Relaxed structures: GeSi3O8

In GeSi3O8, one O atom in 24 (site 1 of 3) was replaced by N, F or P. All runs used one cell of 36 atoms, in which the atoms and the lattice relaxed.

N substituting for O (site 1 of 3) in GeSi3O8 (C2/m), 1 in 24, spin-polarized, relaxed in PBEsol (VASP):
36
Lattice="-4.2338 2.7392 -4.2456 4.27 2.743 -4.2793 0.0144 -5.4863 -4.2651" pbc="T T T"
Ge 0.042 -0.003 -10.661
O 0.888 -1.434 -9.82
O 0.881 1.431 -9.819
O -1.264 -0.01 -9.282
Si -2.097 -1.38 -8.525
Si 2.161 -1.369 -8.539
Si -2.073 1.368 -8.502
Si 2.153 1.375 -8.534
O -2.922 -2.752 -7.76
O 1.341 0.002 -7.782
O 1.351 -2.733 -7.683
O -2.9 -0.009 -7.661
O 1.348 2.741 -7.682
O -0.839 -1.442 -7.258
O 3.433 -1.304 -7.253
O -0.808 1.428 -7.229
O -0.815 4.048 -7.23
Si 0.009 -2.753 -6.41
Ge 0.032 -0.008 -6.389
Si 0.028 2.742 -6.386
O 0.859 -4.066 -5.56
N 0.882 -1.437 -5.541
O -3.384 1.299 -5.541
O 0.869 1.451 -5.546
O -1.303 -2.738 -5.112
O 2.965 0.009 -5.116
O -1.305 2.734 -5.111
O -1.3 -0.003 -5.018
O 2.966 2.745 -5.031
Si -2.115 1.368 -4.256
Si 2.145 1.373 -4.274
O 1.334 0.008 -3.494
O -0.834 -1.436 -2.974
O -0.837 1.427 -2.976
Si 0.009 -2.743 -2.135
Ge 0.01 -0.004 -2.13

F substituting for O (site 1 of 3) in GeSi3O8 (C2/m), 1 in 24, relaxed in PBEsol (VASP):
36
Lattice="-4.2586 2.7533 -4.2786 4.2854 2.7589 -4.3019 0.0081 -5.5225 -4.2968" pbc="T T T"
Ge 0.021 0.008 -10.737
O 0.879 -1.416 -9.888
O 0.863 1.445 -9.893
O -1.268 0.003 -9.311
Si -2.11 -1.404 -8.585
Si 2.176 -1.364 -8.61
Si -2.006 1.375 -8.472
O 1.384 0.01 -7.888
O -2.961 -2.774 -7.83
O 1.352 -2.739 -7.712
O -2.888 -0.005 -7.703
O 1.322 2.763 -7.72
O -0.838 -1.53 -7.315
O 3.448 -1.305 -7.306
O -0.814 1.52 -7.264
O -0.846 4.087 -7.265
Si -0.044 -2.837 -6.52
Si 4.285 -0.005 -6.456
Ge 0.007 0.056 -6.458
Si 0.038 2.801 -6.406
O 0.857 -4.093 -5.63
O -3.428 1.297 -5.581
F 0.92 -1.646 -5.525
O 0.882 1.55 -5.545
O -1.274 -2.758 -5.181
O 2.926 -0.017 -5.162
O -1.336 2.751 -5.149
O -1.355 -0.004 -5.026
O 2.983 2.771 -5.048
Si -2.127 -1.374 -4.301
Si -2.159 1.363 -4.286
Si 2.131 1.396 -4.299
O 1.305 -0.026 -3.565
O -0.841 -1.455 -2.994
O -0.857 1.395 -3.017
Ge 0.002 -0.026 -2.146
